Relaxed structures from a DFT study of Cl on O's site in GeO2 (P42/mnm)

They can include metastable forms and reference structures, such as a clean host or a free molecule. Learned potentials proposed many of the starting structures, and made any amorphous part.

A periodic cell (ClGe32O63, charge +1), relaxed in r2SCAN:
96
Lattice="0 8.8233 -5.7402 8.8233 0 -5.7402 -8.8233 0 -5.7402" pbc="T T T"
O 0.782 7.902 -15.793
O -1.363 7.464 -14.354
O 3.045 7.503 -14.366
O 0.912 3.586 -12.931
O -0.854 5.266 -12.913
Ge -2.191 6.634 -12.9
Ge 2.207 6.622 -12.924
O 5.256 7.944 -12.92
O -3.56 7.97 -12.912
O 0.859 7.97 -12.923
O -1.289 3.029 -11.482
O 3.093 3.098 -11.481
Ge -4.404 4.422 -11.481
Ge 0.018 4.425 -11.482
O -3.05 5.773 -11.481
O 1.353 5.769 -11.481
O 7.34 7.345 -11.481
O -5.797 7.537 -11.481
O -1.336 7.49 -11.481
O 3.064 7.472 -11.481
Ge 8.568 8.576 -11.481
Ge -0.004 8.821 -11.481
Ge 4.405 8.817 -11.481
O -0.917 0.791 -10.053
Ge -2.207 2.207 -10.051
O -3.524 3.572 -10.065
O -5.251 5.303 -10.065
O -0.854 5.266 -10.05
Ge -6.619 6.619 -10.051
Ge -2.191 6.634 -10.062
O -3.56 7.97 -10.05
O 0.911 3.586 -10.031
O 5.263 3.551 -10.027
O 3.55 5.265 -10.028
Ge 2.207 6.623 -10.038
Ge 6.556 6.557 -10.007
O 5.256 7.944 -10.042
O 0.859 7.97 -10.04
Ge 2.352 2.357 -9.916
O -5.709 3.119 -8.725
O -3.069 5.754 -8.653
Ge -4.405 0.004 -8.615
Ge 0.001 0.002 -8.613
Ge 4.418 0.004 -8.607
O -3.065 1.353 -8.619
O 1.374 1.373 -8.616
O 5.758 1.354 -8.603
O -1.324 3.049 -8.625
Ge -4.382 4.444 -8.638
Ge 0.002 4.419 -8.607
Ge 4.442 4.444 -8.585
O -7.469 5.756 -8.618
O 1.353 5.757 -8.604
O 5.754 5.755 -8.57
O -1.363 7.463 -8.609
O 3.045 7.503 -8.597
O 3.115 3.119 -8.497
Ge -6.471 2.355 -7.306
O -5.231 0.918 -7.194
O -0.853 0.862 -7.183
O 3.552 0.858 -7.171
Ge -2.202 2.208 -7.184
Ge 6.616 2.207 -7.172
O -3.561 3.551 -7.195
O 0.856 3.552 -7.171
O 5.3 3.573 -7.158
O -5.273 5.265 -7.195
O -0.881 5.259 -7.18
O 3.571 5.303 -7.158
Ge -2.268 6.557 -7.216
Ge 2.204 6.619 -7.172
O 0.783 7.903 -7.17
Ge 2.19 2.192 -7.142
Ge -4.399 0.02 -5.741
Cl -7.518 1.268 -5.741
O 1.333 1.333 -5.741
O 5.759 1.341 -5.741
O -3.053 1.354 -5.741
O -1.353 3.067 -5.741
O 3.063 3.065 -5.741
Ge -4.4 4.425 -5.741
Ge -0.008 4.407 -5.741
O -3.098 5.726 -5.741
O 1.341 5.759 -5.741
O -5.232 0.919 -4.289
O -0.854 0.861 -4.3
O 3.552 0.858 -4.311
Ge -2.202 2.209 -4.298
Ge 2.191 2.191 -4.34
O 0.856 3.552 -4.311
O -0.88 5.259 -4.302
Ge 0.001 0.002 -2.87
O 1.373 1.373 -2.866
O -1.323 3.049 -2.857
Ge 0.002 4.419 -2.875
O -0.918 0.79 -1.43

A periodic cell (ClGe78O155, charge +1), relaxed in r2SCAN:
234
Lattice="0 13.235 2.8701 -13.235 0 2.8701 8.8233 4.4117 11.4803" pbc="T T T"
O -0.922 0.787 1.43
O -5.268 0.86 1.436
Ge -2.215 2.207 1.436
O -0.851 5.263 1.432
Cl -11.931 1.275 2.87
O -7.467 1.363 2.868
O -3.07 1.354 2.872
O 1.377 1.377 2.873
O -1.325 3.048 2.858
O -10.13 3.107 2.87
O -5.755 3.074 2.867
Ge -4.407 4.415 2.868
Ge 0.005 4.422 2.878
Ge -8.781 4.454 2.87
O -7.459 5.776 2.87
O -3.059 5.755 2.864
O 1.356 5.767 2.878
O -5.76 7.475 2.87
O -1.35 7.469 2.864
Ge -4.435 8.801 2.87
Ge -0.008 8.812 2.868
O -3.117 10.118 2.87
O -1.488 11.749 2.87
Ge -0.26 12.981 2.87
O -9.64 0.92 4.323
Ge -6.607 2.213 4.307
Ge -2.204 2.21 4.304
O -12.321 3.589 4.323
O -7.957 3.567 4.316
O -3.547 3.558 4.301
O 0.864 3.557 4.312
O -9.667 5.277 4.317
O -5.266 5.276 4.304
O -0.858 5.269 4.304
Ge -11.022 6.626 4.311
Ge -6.604 6.63 4.311
Ge -2.208 6.617 4.299
Ge 2.213 6.627 4.31
O -7.959 7.969 4.308
O -3.565 7.952 4.31
O 0.859 7.969 4.303
O -9.678 9.691 4.311
O -5.283 9.671 4.313
O -0.879 9.668 4.304
Ge -2.287 10.949 4.345
Ge -6.62 11.027 4.313
O 0.782 12.311 4.3
O -3.57 12.357 4.311
Ge 2.196 2.196 4.355
Ge -10.874 2.364 4.446
O -5.75 3.072 5.739
O -1.343 3.065 5.738
Ge -4.405 4.415 5.74
Ge 0.003 4.416 5.743
O -7.453 5.784 5.748
O -3.06 5.757 5.733
O 1.353 5.764 5.74
O -10.165 7.486 5.743
O -5.76 7.476 5.75
O -1.347 7.476 5.73
O 3.067 7.489 5.744
Ge -8.817 8.827 5.744
Ge -4.432 8.805 5.748
Ge 0 8.822 5.737
O -11.892 10.167 5.738
O -7.481 10.178 5.746
O 1.354 10.166 5.736
O -10.198 11.933 5.738
O -5.765 11.892 5.745
O -1.374 11.865 5.734
Ge -4.414 13.237 5.744
Ge -0.006 13.229 5.74
Ge -8.806 13.256 5.74
O 3.067 3.066 5.759
Ge -8.766 4.469 5.763
O -3.094 10.142 5.777
O -10.107 3.13 5.855
Ge -6.607 2.212 7.175
Ge -2.203 2.209 7.175
O -7.933 3.58 7.19
O -3.551 3.553 7.175
O 0.861 3.556 7.178
O 5.272 3.554 7.18
O -9.653 5.302 7.191
O -5.266 5.273 7.178
O -0.855 5.273 7.172
O 3.557 5.274 7.18
Ge -6.604 6.627 7.196
Ge -2.202 6.62 7.157
Ge 2.21 6.622 7.175
O -7.958 7.971 7.181
O -3.559 7.957 7.178
O 0.862 7.968 7.17
O -9.676 9.693 7.173
O -5.279 9.677 7.183
O -0.857 9.684 7.17
O 3.561 9.693 7.172
Ge -11.029 11.022 7.171
Ge -6.616 11.032 7.179
Ge -2.204 11.034 7.185
Ge 2.21 11.035 7.163
O -7.972 12.386 7.173
O -3.557 12.376 7.177
O 0.858 12.385 7.167
O -5.269 14.098 7.177
O -0.852 14.096 7.167
O -5.749 3.064 8.611
O -1.347 3.069 8.612
O 3.064 3.064 8.62
Ge -8.816 4.419 8.621
Ge -4.41 4.409 8.609
Ge 0.004 4.415 8.607
Ge 4.411 4.412 8.613
O -7.465 5.765 8.624
O -3.064 5.753 8.587
O 1.352 5.765 8.61
O 5.756 5.764 8.614
O -5.749 7.479 8.625
O -1.345 7.479 8.592
O 3.077 7.478 8.606
Ge -8.818 8.83 8.613
Ge -4.406 8.829 8.61
Ge 0.007 8.831 8.599
Ge 4.418 8.829 8.608
O -7.477 10.18 8.612
O -3.058 10.174 8.614
O 1.354 10.181 8.597
O -10.188 11.915 8.593
O -5.759 11.894 8.611
O -1.348 11.898 8.61
O 3.067 11.898 8.596
Ge -8.812 13.243 8.617
Ge -4.408 13.24 8.612
Ge -0.004 13.235 8.612
Ge 4.417 13.24 8.611
O -7.467 14.592 8.616
O -3.059 14.585 8.608
O 1.341 14.582 8.633
O 0.858 3.554 10.046
O -0.854 5.276 10.038
O 3.558 5.27 10.048
Ge -2.215 6.607 9.996
Ge 2.217 6.624 10.04
O -7.954 7.973 10.049
O -3.546 7.967 10.041
O 0.89 7.993 10.03
O 5.281 7.97 10.048
O -5.266 9.683 10.047
O -0.831 9.713 10.03
O 3.56 9.689 10.04
Ge -6.612 11.034 10.045
Ge -2.2 11.039 10.046
Ge 2.215 11.042 10.024
O -7.964 12.379 10.044
O -3.549 12.381 10.045
O 0.86 12.38 10.043
O 5.265 12.367 10.038
O -5.265 14.098 10.046
O -0.858 14.096 10.046
O 3.545 14.087 10.042
O -3.551 3.559 10.054
O -5.261 5.27 10.054
Ge -6.612 6.622 10.058
Ge 6.609 6.619 10.05
O -9.678 14.101 10.05
Ge 2.208 15.444 10.063
O -1.283 7.541 11.366
O 5.73 14.552 11.444
Ge -4.418 4.404 11.481
Ge 0.011 4.417 11.472
Ge 4.4 4.402 11.483
O -3.034 5.787 11.477
O 1.358 5.767 11.472
O 5.757 5.753 11.483
O 7.52 7.45 11.482
O -5.733 7.46 11.498
O 3.075 7.482 11.477
Ge -4.403 8.833 11.474
Ge 4.416 8.83 11.477
Ge 0.058 8.88 11.457
O -7.466 10.17 11.478
O -3.053 10.177 11.476
O 1.372 10.193 11.473
O 5.767 10.166 11.474
O -5.753 11.887 11.48
O -1.341 11.896 11.482
O 3.063 11.887 11.471
Ge -4.406 13.238 11.48
Ge 0.003 13.241 11.481
Ge 4.393 13.214 11.472
O -7.472 14.588 11.477
O -3.062 14.588 11.483
O 1.344 14.586 11.487
Ge -2.05 6.774 12.774
O -5.333 5.198 12.921
O -0.816 5.33 12.895
Ge 2.215 6.624 12.909
O -3.496 8 12.9
O 0.865 7.979 12.904
O 5.279 7.97 12.91
O -5.261 9.675 12.917
O -0.843 9.689 12.905
O 3.558 9.689 12.913
Ge -6.614 11.03 12.912
Ge -2.199 11.038 12.914
Ge 2.218 11.043 12.911
Ge 6.615 11.028 12.908
O -3.549 12.377 12.915
O 0.863 12.38 12.917
O 5.259 12.363 12.907
O -5.27 14.09 12.914
O -0.854 14.1 12.92
O 3.54 14.081 12.91
O 7.946 14.077 12.91
Ge -6.614 15.443 12.905
Ge -2.201 15.444 12.917
Ge 2.204 15.437 12.921
Ge 6.537 15.359 12.875
O 5.255 16.767 12.916
O -5.754 11.882 14.346
Ge -4.409 13.233 14.347
O -3.057 14.576 14.349
Ge -4.393 8.839 14.351
O -3.049 10.176 14.352
O -1.339 11.891 14.354
Ge 0.003 13.24 14.353
O 1.343 14.587 14.357
O -5.784 16.273 14.357
O -1.364 16.323 14.363
O 3.056 16.296 14.357
O -3.552 12.378 15.785
Ge -2.206 15.433 15.785
O -3.629 16.722 15.79
O 0.851 16.795 15.788

A periodic cell (ClGe32O63, charge +1), relaxed in HSE06:
96
Lattice="0 8.8233 -5.7402 8.8233 0 -5.7402 -8.8233 0 -5.7402" pbc="T T T"
O 0.774 7.905 -15.79
O 3.042 7.495 -14.365
Ge -0.004 8.82 -14.35
O -1.374 7.453 -14.348
O 0.911 3.591 -12.934
O -0.847 5.259 -12.913
Ge -2.195 6.63 -12.902
Ge 2.206 6.623 -12.923
O 5.252 7.948 -12.921
O -3.566 7.976 -12.913
O 0.853 7.974 -12.922
O -1.302 3.029 -11.481
O 3.091 3.095 -11.481
Ge -4.401 4.424 -11.481
Ge 0.018 4.426 -11.481
O -3.044 5.78 -11.481
O 1.357 5.772 -11.481
O 7.349 7.354 -11.481
O -5.797 7.524 -11.481
O -1.342 7.483 -11.481
O 3.059 7.468 -11.481
Ge 8.564 8.572 -11.481
Ge -0.005 8.82 -11.482
Ge 4.404 8.817 -11.481
O -0.915 0.781 -10.051
O -3.531 3.576 -10.064
O -5.247 5.296 -10.064
Ge -2.195 6.63 -10.061
Ge -2.208 2.206 -10.05
O 0.912 3.591 -10.027
O 5.261 3.558 -10.028
O -0.847 5.259 -10.049
O 3.557 5.263 -10.028
Ge -6.62 6.617 -10.05
Ge 2.206 6.623 -10.039
Ge 6.559 6.561 -10.012
O 5.252 7.948 -10.042
O -3.566 7.976 -10.049
O 0.853 7.974 -10.041
Ge 2.354 2.358 -9.906
O -5.712 3.116 -8.716
Ge -4.405 0.004 -8.616
Ge 4.418 0.005 -8.606
O -3.061 1.358 -8.618
O 1.381 1.381 -8.604
O 5.763 1.358 -8.604
O -1.331 3.046 -8.624
Ge -4.38 4.446 -8.638
Ge 0.002 4.419 -8.606
Ge 4.444 4.445 -8.585
O -7.465 5.761 -8.617
O -3.066 5.758 -8.639
O 1.357 5.761 -8.605
O 5.757 5.758 -8.583
O -1.374 7.453 -8.615
O 3.042 7.495 -8.598
Ge -0.004 8.82 -8.613
O 3.112 3.115 -8.507
Ge -6.469 2.358 -7.317
O -5.228 0.918 -7.197
O -0.849 0.855 -7.182
O 3.557 0.854 -7.17
Ge -2.202 2.208 -7.184
Ge 6.615 2.206 -7.172
O -3.562 3.558 -7.195
O 0.852 3.558 -7.17
O 5.293 3.577 -7.158
O -5.265 5.264 -7.195
O -0.876 5.254 -7.18
O 3.576 5.296 -7.158
Ge -2.264 6.561 -7.211
Ge 2.203 6.617 -7.173
O 0.775 7.906 -7.172
Ge 2.195 2.196 -7.137
Ge -4.398 0.02 -5.742
Cl -7.519 1.273 -5.741
O 1.34 1.34 -5.741
O 5.762 1.348 -5.741
O -3.05 1.358 -5.741
O -1.357 3.062 -5.741
O 3.061 3.063 -5.741
Ge -4.398 4.427 -5.741
Ge -0.008 4.405 -5.741
O -3.098 5.726 -5.741
O 1.348 5.762 -5.741
O -5.227 0.917 -4.286
O -0.85 0.855 -4.301
O 3.557 0.854 -4.312
Ge -2.202 2.208 -4.299
Ge 2.195 2.196 -4.345
O 0.852 3.558 -4.312
O -0.876 5.254 -4.302
O 1.381 1.381 -2.878
O -1.331 3.045 -2.858
Ge 0.003 4.418 -2.876
O -0.915 0.78 -1.431

A periodic cell (ClGe32O63, net moment 1 μB), relaxed in HSE06:
96
Lattice="0 8.8233 -5.7402 8.8233 0 -5.7402 -8.8233 0 -5.7402" pbc="T T T"
O 0.776 7.902 -15.784
O 3.044 7.5 -14.362
O -1.372 7.458 -14.346
O 0.911 3.592 -12.934
O -0.851 5.266 -12.912
Ge -2.194 6.632 -12.9
Ge 2.207 6.625 -12.921
O 5.253 7.948 -12.919
O -3.562 7.974 -12.912
O 0.855 7.973 -12.917
O -1.301 3.034 -11.479
O 3.097 3.104 -11.48
Ge -4.402 4.426 -11.479
Ge 0.017 4.429 -11.479
Ge 4.426 4.43 -11.48
O 5.724 5.726 -11.479
O -3.046 5.779 -11.48
O 1.358 5.772 -11.479
O 7.349 7.357 -11.48
O -5.795 7.528 -11.479
O -1.341 7.488 -11.48
O 3.063 7.472 -11.479
Ge 8.565 8.574 -11.479
Ge -0.005 8.822 -11.479
Ge 4.405 8.819 -11.479
O -3.527 3.577 -10.063
O -5.248 5.302 -10.063
Ge -2.194 6.633 -10.059
O -0.92 0.786 -10.045
Ge -2.207 2.207 -10.047
O 0.912 3.592 -10.025
O 5.264 3.559 -10.025
O -0.851 5.266 -10.047
O 3.557 5.269 -10.024
Ge -6.621 6.62 -10.047
Ge 2.207 6.625 -10.037
Ge 6.56 6.564 -10.009
O 5.254 7.949 -10.039
O -3.562 7.974 -10.047
O 0.855 7.973 -10.042
Ge 2.358 2.364 -9.903
O -5.708 3.122 -8.719
Ge -4.406 0.006 -8.614
Ge -0.003 0 -8.607
Ge 4.418 0.006 -8.605
O -3.064 1.359 -8.615
O 1.379 1.38 -8.601
O 5.759 1.359 -8.603
O -1.329 3.051 -8.622
Ge -8.821 4.421 -8.614
Ge -4.379 4.448 -8.637
Ge 0.002 4.421 -8.605
Ge 4.444 4.448 -8.582
O -7.466 5.759 -8.614
O -3.067 5.758 -8.638
O 1.357 5.759 -8.605
O 5.756 5.758 -8.582
O -1.372 7.458 -8.612
O 3.045 7.499 -8.597
O 3.115 3.122 -8.5
Ge -6.466 2.363 -7.317
O -5.228 0.92 -7.196
O -0.852 0.86 -7.177
O 3.555 0.859 -7.167
Ge -2.202 2.21 -7.181
Ge 6.616 2.207 -7.171
O -3.558 3.56 -7.194
O 0.853 3.557 -7.168
O 5.296 3.578 -7.156
O -5.265 5.271 -7.194
O -0.877 5.259 -7.179
O 3.575 5.302 -7.156
Ge -2.264 6.563 -7.208
Ge 2.202 6.62 -7.172
O 0.777 7.902 -7.175
Ge 2.194 2.197 -7.136
Ge -4.398 0.021 -5.739
Cl -7.524 1.273 -5.737
O 1.339 1.341 -5.739
O 5.759 1.348 -5.739
O -3.051 1.359 -5.739
O -1.356 3.068 -5.739
O 3.062 3.067 -5.739
Ge -0.008 4.409 -5.739
O 1.347 5.76 -5.74
O -5.227 0.92 -4.283
O -0.852 0.86 -4.301
O 3.555 0.859 -4.311
Ge -2.202 2.21 -4.297
Ge 2.194 2.198 -4.342
O 0.853 3.557 -4.311
O -0.877 5.26 -4.3
Ge -0.003 -0.001 -2.871
O 1.378 1.379 -2.878
O -1.329 3.051 -2.857
O -0.92 0.786 -1.433

A periodic cell (ClGe32O63, charge +1), relaxed in DD-RSH-CAM:
96
Lattice="0 8.8233 -5.7402 8.8233 0 -5.7402 -8.8233 0 -5.7402" pbc="T T T"
O 0.768 7.905 -15.788
O 3.041 7.49 -14.365
O -1.379 7.448 -14.346
Ge -0.007 8.817 -14.349
O 0.911 3.596 -12.938
O -0.843 5.256 -12.913
Ge -2.195 6.63 -12.901
Ge 2.207 6.622 -12.923
O -3.569 7.981 -12.912
O 0.849 7.976 -12.922
O 5.25 7.951 -12.919
O -1.308 3.03 -11.481
O 3.092 3.095 -11.481
Ge -4.403 4.423 -11.481
Ge 0.021 4.427 -11.481
O -3.041 5.782 -11.481
O 1.36 5.776 -11.481
O 7.346 7.35 -11.481
O -5.796 7.518 -11.481
O -1.345 7.48 -11.481
O 3.054 7.467 -11.481
Ge 8.564 8.571 -11.481
Ge -0.004 8.82 -11.481
Ge 4.402 8.817 -11.481
Ge -2.209 2.207 -10.051
O -3.538 3.579 -10.063
O -5.245 5.288 -10.064
O -0.843 5.256 -10.05
Ge -6.619 6.616 -10.051
Ge -2.195 6.63 -10.062
O -3.569 7.981 -10.05
O -0.916 0.774 -10.049
O 0.911 3.596 -10.025
O 5.261 3.563 -10.028
O 3.562 5.263 -10.029
Ge 2.207 6.622 -10.039
Ge 6.556 6.558 -10.005
O 0.849 7.976 -10.04
O 5.25 7.951 -10.043
Ge 2.354 2.358 -9.905
O -5.713 3.113 -8.711
Ge -4.405 0.005 -8.616
Ge 4.418 0.005 -8.607
O -3.056 1.361 -8.619
O 1.387 1.388 -8.602
O 5.767 1.362 -8.603
O -1.336 3.044 -8.625
Ge -4.379 4.446 -8.635
Ge 0.003 4.419 -8.607
Ge 4.445 4.446 -8.587
O -7.462 5.766 -8.618
O -3.067 5.757 -8.643
O 1.361 5.766 -8.604
O 5.757 5.757 -8.579
O -1.378 7.447 -8.617
O 3.041 7.489 -8.597
Ge -0.007 8.817 -8.613
O 3.11 3.114 -8.511
Ge -6.469 2.358 -7.318
O -5.224 0.915 -7.2
O -0.847 0.851 -7.182
O 3.563 0.852 -7.17
Ge -2.202 2.208 -7.183
Ge 6.614 2.207 -7.172
O -3.562 3.563 -7.194
O 0.849 3.563 -7.17
O 5.286 3.579 -7.159
O -5.261 5.263 -7.194
O -0.873 5.253 -7.179
O 3.578 5.288 -7.159
Ge -2.267 6.558 -7.218
Ge 2.204 6.616 -7.172
O 0.769 7.905 -7.174
Ge 2.193 2.195 -7.139
Ge -4.396 0.023 -5.741
Cl -7.518 1.281 -5.741
O 1.345 1.345 -5.741
O -3.046 1.361 -5.741
O 5.765 1.351 -5.741
O -1.358 3.057 -5.741
O 3.054 3.056 -5.741
Ge -4.395 4.43 -5.741
Ge -0.008 4.403 -5.741
O -3.092 5.732 -5.741
O 1.351 5.765 -5.741
O -5.224 0.915 -4.283
O -0.847 0.851 -4.3
O 3.563 0.852 -4.313
Ge -2.202 2.208 -4.299
Ge 2.193 2.195 -4.343
O 0.849 3.563 -4.312
O -0.873 5.253 -4.303
O 1.387 1.388 -2.88
O -1.336 3.044 -2.857
Ge 0.003 4.42 -2.876
O -0.916 0.773 -1.434

A periodic cell (ClGe32O63, net moment 1 μB), relaxed in DD-RSH-CAM:
96
Lattice="0 8.8233 -5.7402 8.8233 0 -5.7402 -8.8233 0 -5.7402" pbc="T T T"
O 0.771 7.902 -15.782
Ge 0.002 4.422 -14.354
O 3.044 7.494 -14.362
O -1.376 7.453 -14.344
Ge -0.006 8.821 -14.346
O 0.911 3.598 -12.937
O -0.847 5.263 -12.911
Ge -2.194 6.633 -12.899
Ge 2.208 6.625 -12.921
O -3.565 7.979 -12.911
O 0.851 7.975 -12.917
O 5.252 7.952 -12.918
O -1.307 3.034 -11.479
O 3.098 3.104 -11.479
Ge -4.402 4.426 -11.479
Ge 0.019 4.431 -11.479
Ge 4.429 4.432 -11.479
O 5.73 5.732 -11.479
O -3.043 5.782 -11.479
O 1.361 5.776 -11.479
O 7.345 7.352 -11.48
O -5.794 7.521 -11.479
O -1.343 7.484 -11.479
O 3.058 7.471 -11.479
Ge 8.564 8.573 -11.479
Ge -0.005 8.822 -11.479
Ge 4.402 8.82 -11.479
O -3.534 3.579 -10.062
O -5.246 5.294 -10.062
Ge -2.194 6.633 -10.059
O -0.921 0.779 -10.043
Ge -2.208 2.207 -10.048
O 0.912 3.598 -10.022
O 5.264 3.564 -10.025
O -0.847 5.263 -10.048
O 3.561 5.269 -10.025
Ge -6.62 6.619 -10.048
Ge 2.208 6.625 -10.038
Ge 6.556 6.56 -10.002
O -3.564 7.979 -10.048
O 0.852 7.975 -10.041
O 5.252 7.952 -10.041
Ge 2.358 2.364 -9.901
O -5.71 3.119 -8.715
Ge -4.405 0.006 -8.613
Ge 4.419 0.006 -8.605
O -3.06 1.362 -8.616
O 1.385 1.387 -8.598
O 5.764 1.362 -8.603
O -1.334 3.049 -8.622
Ge -4.378 4.449 -8.635
Ge 0.002 4.422 -8.605
Ge 4.445 4.449 -8.584
O -7.463 5.764 -8.615
O -3.068 5.757 -8.641
O 1.36 5.765 -8.604
O 5.755 5.757 -8.578
O -1.375 7.453 -8.615
O 3.044 7.494 -8.597
Ge -0.006 8.821 -8.613
O 3.114 3.12 -8.504
Ge -6.466 2.364 -7.317
O -5.224 0.918 -7.198
O -0.85 0.856 -7.178
O 3.56 0.856 -7.168
Ge -2.202 2.211 -7.181
Ge 6.616 2.208 -7.17
O -3.559 3.564 -7.194
O 0.851 3.563 -7.168
O 5.289 3.58 -7.156
O -5.262 5.269 -7.193
O -0.874 5.257 -7.177
O 3.577 5.294 -7.156
Ge -2.267 6.56 -7.216
Ge 2.203 6.619 -7.171
O 0.772 7.903 -7.177
Ge 2.193 2.197 -7.136
Ge -4.395 0.023 -5.739
Cl -7.523 1.28 -5.739
O 1.343 1.345 -5.74
O -3.049 1.363 -5.739
O 5.762 1.35 -5.739
O -1.356 3.063 -5.739
O 3.056 3.061 -5.739
Ge -0.007 4.406 -5.739
O 1.348 5.764 -5.739
O -5.224 0.918 -4.28
O -0.85 0.856 -4.301
O 3.561 0.856 -4.311
Ge -2.202 2.211 -4.298
Ge 2.193 2.197 -4.343
O 0.852 3.563 -4.311
O -0.874 5.258 -4.301
O 1.385 1.387 -2.881
O -1.334 3.049 -2.857
O -0.921 0.779 -1.436
